Crystal record: Nb2Re2S3Se5 (P3m1)

Nb2Re2S3Se5 was derived from Nb2W2S3Se5 (P3m1; itself made from WSe2 by substitution) by replacing W by Re.

Structure relaxed by PBE+D3(BJ) in the program GPAW.

Computing times, on virtual CPUs of a shared server
Method | k-points | Work | Runs | Total CPU time
PBE+D3(BJ) (GPAW) | 11×11×1 | 4 cells of 12 atoms, relaxed | 30 | 7.3 h
This crystal was computed as one of a series. A total includes any relaxation, mostly from another method's geometry, and further runs for band edges, spin states, other properties or references, whose cells and meshes can differ.

A machine-learned potential finds that this structure, once disturbed, distorts and gains at least 30 meV per atom. The formation energy's elemental references include the S8 molecule. The density of states is a broadened average over interpolated bands, and can be 20% or more from the value at the Fermi level itself.

data_Nb2Re2S3Se5
_symmetry_space_group_name_H-M 'P3m1'
_symmetry_Int_Tables_number 156
_cell_length_a 3.317
_cell_length_b 3.317
_cell_length_c 24.358
_cell_angle_alpha 90
_cell_angle_beta 90
_cell_angle_gamma 120
loop_
_atom_site_label
_atom_site_fract_x
_atom_site_fract_y
_atom_site_fract_z
S1 0.3333 0.6667 0.4354
S2 0 0 0.0639
S3 0.3333 0.6667 0.8116
Se1 0 0 0.1914
Se2 0.3333 0.6667 0.3079
Se3 0.3333 0.6667 0.9457
Se4 0 0 0.6939
Se5 0 0 0.5529
Nb1 0 0 0.8743
Nb2 0.3333 0.6667 0.6236
Re1 0 0 0.3769
Re2 0.3333 0.6667 0.1225

Method | Formation energy (eV/atom) | Volume per atom (Å³) | Density of states within 0.4 eV of E_F (states/eV per atom)
PBE+D3(BJ) | −0.589 | 19.34 | 0.77

It has no band gap in PBE+D3(BJ), and the states at the Fermi level are mainly Re d and Nb d.